Orthorhombic ZrMoTe4 from first principles

ZrMoTe4 was built from TiMoTe4 (Pm; itself made from MoTe2 by substitution) by replacing Ti by Zr.

How was it computed?
VASP relaxed the cell in PBE+D3(BJ), with PBE PAW potentials (Zr_sv, Mo_sv, Te), a 450 eV cutoff, Gaussian smearing of 0.1 eV.

Computing times, on virtual CPUs of a shared server
Method | k-points | One run
PBE+D3(BJ) (VASP) | 5×9×2 | 5.4 min on 2 CPUs
r2SCAN+rVV10 (VASP) | 5×9×2 | 10 min on 4 CPUs
One run is the wall time to compute the 12-atom cell from scratch, at fixed geometry with those k-points, plus any analysis of its bands, orbitals and charges, which differs between methods.

The density of states is a broadened average over interpolated bands, and can be 20% or more from the value at the Fermi level itself.

Where are the atoms?
data_ZrMoTe4
_symmetry_space_group_name_H-M 'Pmn21'
_symmetry_Int_Tables_number 31
_cell_length_a 3.488
_cell_length_b 6.783
_cell_length_c 13.14
_cell_angle_alpha 90
_cell_angle_beta 90
_cell_angle_gamma 90
loop_
_atom_site_label
_atom_site_fract_x
_atom_site_fract_y
_atom_site_fract_z
Zr1 0 0.5359 0.9949
Mo1 0 0.0914 0.5055
Te1 0 0.7283 0.6099
Te2 0 0.1413 0.8934
Te3 0 0.8106 0.1584
Te4 0 0.3301 0.3379

What does the calculation predict?
Property | PBE+D3(BJ)
Formation energy (eV/atom) | −0.448
Volume per atom (Å³) | 25.90
Density of states within 0.4 eV of E_F (states/eV per atom) | 0.54

It has no band gap in PBE+D3(BJ), and the states at the Fermi level are mainly Te p, Mo d and Zr d. Local-orbital rev-vdW-DF2 in the program CP2K disagrees on the volume per atom, giving 27.79 Å³.